Computed properties of RuZn2Ge (P63/mmc)

This crystal was modelled from IrZn2Ge (P63/mmc) by replacing Ir by Ru.

We optimised the atoms and lattice with plane-wave r2SCAN in our DFT code, keeping the symmetry. For comparison we relaxed it with the hybrid HSE06 (our DFT code), PBEsol (our DFT code) and the machine-learned potential SevenNet-l3i5.

Computing times, on virtual CPUs of a shared AMD EPYC server
Method | k-points | One run
r2SCAN (our DFT code) | 10×10×4 | 40 s on 1 CPU
r2SCAN (GPAW) | 10×10×4 | not given
PBEsol (our DFT code) | 10×10×4 | 28 s on 1 CPU
r2SCAN+rVV10 (VASP) | 10×10×4 | not given
OFR2 (VASP) | 10×10×4 | not given
HSE06 (our DFT code) | 8×8×3 | 36 s on 4 CPUs
SevenNet-l3i5 | n/a | under 1 s on 1 CPU
One run is the wall time to compute the 8-atom cell from scratch, at fixed geometry with those k-points, plus any analysis of its bands, orbitals and charges, which differs between methods.

HSE06 tends to make a metal's bands too wide and its moments too large, so a GGA is often nearer to measurement. The density of states is a broadened average over interpolated bands, and can be 20% or more from the value at the Fermi level itself.

The crystal is hexagonal (P63/mmc). Its primitive cell in POSCAR format:
RuZn2Ge
1.0
4.097 0 0
-2.0485 3.5481 0
0 0 8.4446
Zn Ge Ru
4 2 2
Direct
0.3333 0.6667 0.5639
0.6667 0.3333 0.4361
0.6667 0.3333 0.0639
0.3333 0.6667 0.9361
0 0 0.25
0 0 0.75
0.3333 0.6667 0.25
0.6667 0.3333 0.75

Property | r2SCAN | HSE06 | PBEsol | SevenNet-l3i5
Formation energy (eV/atom) | −0.121 | −0.193 | −0.111 | −0.136
Volume per atom (Å³) | 15.34 | 15.44 | 15.12 | 15.01
Bulk modulus (GPa) | n/a | 135 | 140 | 136
Density of states at E_F (states/eV per atom) | 0.47 | 0.34 | 0.50 | n/a
Shear modulus (GPa) | n/a | n/a | 49 | 35
Debye temperature from elasticity (K) | n/a | n/a | 329 | 277
Highest phonon at Γ (cm⁻¹) | n/a | 309 | 305 | 218

It has no band gap in r2SCAN. It has none in HSE06 either.

At 0 K, HSE06 finds no imaginary vibration at the zone centre.